Relaxed structures: InGa6P7

Hydrostatic pressure was applied to InGa6P7. The atoms and the lattice relaxed at each pressure.

InGa6P7 (R3m), relaxed in optB88-vdW (CP2K):
{"group": "R3m", "cell": {"a": 3.952, "c": 67.945}, "sites": [["Ga", "3a", 0, 0, 0.1443], ["Ga", "3a", 0, 0, 0.2841], ["Ga", "3a", 0, 0, 0.431], ["Ga", "3a", 0, 0, 0.5709], ["Ga", "3a", 0, 0, 0.8576], ["Ga", "3a", 0, 0, 0.9978], ["In", "3a", 0, 0, 0.7146], ["P", "3a", 0, 0, 0.0328], ["P", "3a", 0, 0, 0.1795], ["P", "3a", 0, 0, 0.3195], ["P", "3a", 0, 0, 0.4662], ["P", "3a", 0, 0, 0.6061], ["P", "3a", 0, 0, 0.7527], ["P", "3a", 0, 0, 0.8928]]}

InGa6P7 (R3m), at 2 GPa, relaxed in r2SCAN (our DFT code):
{"group": "R3m", "cell": {"a": 3.868, "c": 66.554}, "sites": [["Ga", "3a", 0, 0, 0.0023], ["Ga", "3a", 0, 0, 0.1424], ["Ga", "3a", 0, 0, 0.429], ["Ga", "3a", 0, 0, 0.5691], ["Ga", "3a", 0, 0, 0.7156], ["Ga", "3a", 0, 0, 0.8558], ["In", "3a", 0, 0, 0.2853], ["P", "3a", 0, 0, 0.1072], ["P", "3a", 0, 0, 0.2473], ["P", "3a", 0, 0, 0.3938], ["P", "3a", 0, 0, 0.5339], ["P", "3a", 0, 0, 0.6804], ["P", "3a", 0, 0, 0.8205], ["P", "3a", 0, 0, 0.9673]]}

InGa6P7 (R3m), at 2 GPa, relaxed in PBEsol (our DFT code):
{"group": "R3m", "cell": {"a": 3.857, "c": 66.342}, "sites": [["Ga", "3a", 0, 0, 0.0023], ["Ga", "3a", 0, 0, 0.1424], ["Ga", "3a", 0, 0, 0.429], ["Ga", "3a", 0, 0, 0.5692], ["Ga", "3a", 0, 0, 0.7156], ["Ga", "3a", 0, 0, 0.8558], ["In", "3a", 0, 0, 0.2852], ["P", "3a", 0, 0, 0.1072], ["P", "3a", 0, 0, 0.2474], ["P", "3a", 0, 0, 0.3938], ["P", "3a", 0, 0, 0.5339], ["P", "3a", 0, 0, 0.6804], ["P", "3a", 0, 0, 0.8205], ["P", "3a", 0, 0, 0.9673]]}

InGa6P7 (R3m), at 4 GPa, relaxed in r2SCAN (our DFT code):
{"group": "R3m", "cell": {"a": 3.841, "c": 66.114}, "sites": [["Ga", "3a", 0, 0, 0.0023], ["Ga", "3a", 0, 0, 0.1424], ["Ga", "3a", 0, 0, 0.429], ["Ga", "3a", 0, 0, 0.5691], ["Ga", "3a", 0, 0, 0.7157], ["Ga", "3a", 0, 0, 0.8558], ["In", "3a", 0, 0, 0.2852], ["P", "3a", 0, 0, 0.1072], ["P", "3a", 0, 0, 0.2473], ["P", "3a", 0, 0, 0.3938], ["P", "3a", 0, 0, 0.5339], ["P", "3a", 0, 0, 0.6804], ["P", "3a", 0, 0, 0.8205], ["P", "3a", 0, 0, 0.9673]]}

InGa6P7 (R3m), at 4 GPa, relaxed in PBEsol (our DFT code):
{"group": "R3m", "cell": {"a": 3.829, "c": 65.892}, "sites": [["Ga", "3a", 0, 0, 0.1442], ["Ga", "3a", 0, 0, 0.2843], ["Ga", "3a", 0, 0, 0.4308], ["Ga", "3a", 0, 0, 0.571], ["Ga", "3a", 0, 0, 0.8576], ["Ga", "3a", 0, 0, 0.9977], ["In", "3a", 0, 0, 0.7148], ["P", "3a", 0, 0, 0.0327], ["P", "3a", 0, 0, 0.1795], ["P", "3a", 0, 0, 0.3196], ["P", "3a", 0, 0, 0.4661], ["P", "3a", 0, 0, 0.6062], ["P", "3a", 0, 0, 0.7527], ["P", "3a", 0, 0, 0.8928]]}

InGa6P7 (R3m), at 6 GPa, relaxed in r2SCAN (our DFT code):
{"group": "R3m", "cell": {"a": 3.816, "c": 65.711}, "sites": [["Ga", "3a", 0, 0, 0.1443], ["Ga", "3a", 0, 0, 0.2843], ["Ga", "3a", 0, 0, 0.4309], ["Ga", "3a", 0, 0, 0.571], ["Ga", "3a", 0, 0, 0.8576], ["Ga", "3a", 0, 0, 0.9976], ["In", "3a", 0, 0, 0.7149], ["P", "3a", 0, 0, 0.0326], ["P", "3a", 0, 0, 0.1795], ["P", "3a", 0, 0, 0.3195], ["P", "3a", 0, 0, 0.4661], ["P", "3a", 0, 0, 0.6062], ["P", "3a", 0, 0, 0.7527], ["P", "3a", 0, 0, 0.8928]]}

InGa6P7 (R3m), at 6 GPa, relaxed in PBEsol (our DFT code):
{"group": "R3m", "cell": {"a": 3.804, "c": 65.482}, "sites": [["Ga", "3a", 0, 0, 0.1442], ["Ga", "3a", 0, 0, 0.2843], ["Ga", "3a", 0, 0, 0.4309], ["Ga", "3a", 0, 0, 0.5709], ["Ga", "3a", 0, 0, 0.8576], ["Ga", "3a", 0, 0, 0.9976], ["In", "3a", 0, 0, 0.7149], ["P", "3a", 0, 0, 0.0326], ["P", "3a", 0, 0, 0.1795], ["P", "3a", 0, 0, 0.3196], ["P", "3a", 0, 0, 0.4661], ["P", "3a", 0, 0, 0.6062], ["P", "3a", 0, 0, 0.7527], ["P", "3a", 0, 0, 0.8928]]}

InGa6P7 (R3m), at 6 GPa, relaxed in optB88-vdW (CP2K):
{"group": "R3m", "cell": {"a": 3.858, "c": 66.386}, "sites": [["Ga", "3a", 0, 0, 0.0023], ["Ga", "3a", 0, 0, 0.1424], ["Ga", "3a", 0, 0, 0.4291], ["Ga", "3a", 0, 0, 0.569], ["Ga", "3a", 0, 0, 0.7159], ["Ga", "3a", 0, 0, 0.8558], ["In", "3a", 0, 0, 0.2851], ["P", "3a", 0, 0, 0.1072], ["P", "3a", 0, 0, 0.2472], ["P", "3a", 0, 0, 0.3939], ["P", "3a", 0, 0, 0.5338], ["P", "3a", 0, 0, 0.6805], ["P", "3a", 0, 0, 0.8205], ["P", "3a", 0, 0, 0.9673]]}
